Relaxed structures: HfZrSn2Se8

A uniaxial stress strained a sheet of HfZrSn2Se8 along a shortest lattice vector. Positive strain is tensile. The atoms and the rest of the lattice relaxed, so that the only stress is the imposed one.

A sheet of HfZrSn2Se8, -2.4% uniaxial strain along a shortest lattice vector, relaxed in PBEsol (VASP):
12
Lattice="7.2967 0 0 -3.6484 6.7192 0 0 0 16.2188" pbc="T T F"
Se -0.015 2.276 6.506
Se 3.664 2.276 6.506
Se -1.824 5.524 6.523
Se 1.824 5.545 6.514
Sn 0 0 8.109
Sn 3.648 0 8.109
Hf -1.824 3.36 8.109
Zr 1.824 3.36 8.109
Se 1.824 1.174 9.704
Se 5.473 1.195 9.696
Se -0.015 4.443 9.713
Se 3.664 4.443 9.713

A sheet of HfZrSn2Se8, -1.2% uniaxial strain along a shortest lattice vector, relaxed in PBEsol (VASP):
12
Lattice="7.3864 0 0 -3.6932 6.6572 0 0 0 16.2188" pbc="T T F"
Se -0.015 2.27 6.513
Se 3.708 2.27 6.513
Se -1.847 5.513 6.529
Se 1.847 5.534 6.519
Sn 0 0 8.109
Sn 3.693 0 8.109
Hf -1.847 3.329 8.109
Zr 1.847 3.329 8.109
Se 1.847 1.123 9.7
Se 5.54 1.145 9.69
Se -0.015 4.388 9.706
Se 3.708 4.388 9.706

A sheet of HfZrSn2Se8, +1.2% uniaxial strain along a shortest lattice vector, relaxed in PBEsol (VASP):
12
Lattice="7.5658 0 0 -3.7829 6.6087 0 0 0 16.2188" pbc="T T F"
Se -0.016 2.268 6.529
Se 3.799 2.268 6.529
Se -1.891 5.489 6.538
Se 1.891 5.51 6.529
Sn 0 0 8.109
Sn 3.783 0 8.109
Hf -1.891 3.304 8.109
Zr 1.891 3.304 8.109
Se 1.891 1.099 9.69
Se 5.674 1.12 9.68
Se -0.016 4.341 9.69
Se 3.799 4.341 9.69

A sheet of HfZrSn2Se8, +2.4% uniaxial strain along a shortest lattice vector, relaxed in PBEsol (VASP):
12
Lattice="7.6556 0 0 -3.8278 6.5628 0 0 0 16.2188" pbc="T T F"
Se -0.016 2.264 6.534
Se 3.844 2.264 6.534
Se -1.914 5.46 6.539
Se 1.914 5.481 6.529
Sn 0 0 8.109
Sn 3.828 0 8.109
Hf -1.914 3.281 8.109
Zr 1.914 3.281 8.109
Se 1.914 1.082 9.69
Se 5.742 1.103 9.68
Se -0.016 4.299 9.684
Se 3.844 4.299 9.684

A sheet of HfZrSn2Se8, +2.4% uniaxial strain along a shortest lattice vector, other dimensions held, relaxed in PBEsol (VASP):
12
Lattice="7.6556 0 0 -3.8278 6.629 0 0 0 16.2188" pbc="T T F"
Se -0.016 2.28 6.542
Se 3.844 2.28 6.542
Se -1.914 5.509 6.549
Se 1.914 5.53 6.539
Sn 0 0 8.109
Sn 3.828 0 8.109
Hf -1.914 3.314 8.109
Zr 1.914 3.314 8.109
Se 1.914 1.099 9.679
Se 5.742 1.12 9.67
Se -0.016 4.349 9.677
Se 3.844 4.349 9.677
